Trigonal Al2Mo from first principles

This crystal was modelled from W2Mo (P-3m1; itself made from W by substitution) by replacing W by Al.

How was it computed?
The geometry is from PBEsol (VASP, 450 eV cutoff) under symmetry constraints. Values from the machine-learned potential PET-OMAD-S follow a separate relaxation.

Computing times, on virtual CPUs of a shared server
Method | k-points | Work | Runs | Total CPU time
PBEsol (VASP) | 10×10×14 | 6 cells of 3 atoms, relaxed, some with phonons | 57 | 1.7 h
rSCAN (VASP) | 10×10×14 | 6 cells of 3 atoms, fixed geometry | 18 | 24 min
PET-OMAD-S | n/a | 6 cells of 3 atoms, relaxed, some with phonons and elastic constants | 87 | 0.6 min
This crystal was computed as one of a series. A total includes any relaxation, mostly from another method's geometry, and further runs for band edges, spin states, other properties or references, whose cells and meshes can differ.

The Fermi velocity is from interpolated bands, which at times puts it 10 to 20% too low. The density of states is a broadened average over interpolated bands, and can be 20% or more from the value at the Fermi level itself.

Where are the atoms?
Trigonal, P-3m1 (No. 164), with a = 4.375 Å, c = 2.690 Å
Mo 1a (0, 0, 0)
Al 2d (1/3, 2/3, 0.435)

What does the calculation predict?
Property | Method and value
Formation energy (eV/atom) | PBEsol gives −0.136, PET-OMAD-S gives −0.151
Volume per atom (Å³) | PBEsol gives 14.86, PET-OMAD-S gives 14.90
Bulk modulus (GPa) | PET-OMAD-S gives 155
Density of states at E_F (states/eV per atom) | PBEsol gives 0.57
Highest phonon at Γ (cm⁻¹) | PBEsol gives 407, PET-OMAD-S gives 433
Mean Fermi velocity (10⁵ m/s) | PBEsol gives 4.3

It has no band gap in PBEsol, and the states at the Fermi level are mainly Mo d.

What is known of its stability?
At 0 K, PBEsol finds no imaginary vibration at the zone centre.